Computed properties of Cd3Be3Se2Te4 (Cm)

This crystal was built from Cd3Hg3Se2Te4 (Cm; itself made from CdTe by substitution) by replacing Hg by Be.

VASP relaxed the cell in HSE06, with PBE PAW potentials (Be, Se, Cd, Te_GW), a 450 eV cutoff, Gaussian smearing of 0.02 eV, 25% exact exchange screened at 0.2 1/Å, and energies, forces and stresses corrected to twice the k-points along each axis by r2SCAN's change. A copy was also relaxed with r2SCAN (VASP) and the machine-learned potential MACE-MPA-0.

Computing times, on virtual CPUs of a shared Intel Xeon server
Method | k-points | One run
HSE06 (VASP) | 3×3×2 | 5.8 min on 8 CPUs
r2SCAN (VASP) | 6×6×3 | 4.3 min on 2 CPUs
MACE-MPA-0 | n/a | under 1 s on 1 CPU
One run is the wall time to compute the 12-atom cell from scratch, at fixed geometry with those k-points, plus any analysis of its bands, orbitals and charges, which differs between methods. Semilocal runs correct the energies, forces and stresses of HSE06 (VASP) for a coarse k-mesh, and a single run's time leaves them out.

Spin-orbit coupling is left out of the properties listed below, though the crystal holds Te. The HSE06 k-mesh is coarse, which can put its gap about 0.1 eV off.

data_Cd3Be3Se2Te4
_symmetry_space_group_name_H-M 'Cm'
_symmetry_Int_Tables_number 8
_cell_length_a 15.685
_cell_length_b 4.162
_cell_length_c 10.034
_cell_angle_alpha 90
_cell_angle_beta 105.27
_cell_angle_gamma 90
loop_
_atom_site_label
_atom_site_fract_x
_atom_site_fract_y
_atom_site_fract_z
Se1 0.6686 0 0.6609
Se2 0.5815 0 0.0385
Cd1 0.1083 0 0.2106
Cd2 0.0596 0 0.6173
Cd3 0.7189 0 0.9321
Te1 0.3347 0 0.0334
Te2 0.2731 0 0.4181
Te3 0.97 0 0.3388
Te4 0.9232 0 0.7528
Be1 0.4458 0 0.8986
Be2 0.3848 0 0.2849
Be3 0.7815 0 0.5639

At 0 K, MACE-MPA-0 finds no imaginary vibration in a supercell of 24 atoms.

Property | Method and value
Band gap (eV) | HSE06 gives 2.17, r2SCAN gives 1.75
Formation energy (eV/atom) | HSE06 gives −0.569, r2SCAN gives −0.557, MACE-MPA-0 gives −0.467
Volume per atom (Å³) | HSE06 gives 26.33, r2SCAN gives 26.51, MACE-MPA-0 gives 27.12
Bulk modulus (GPa) | MACE-MPA-0 gives 51

In HSE06 the gap is direct; the valence edge is mainly Te p.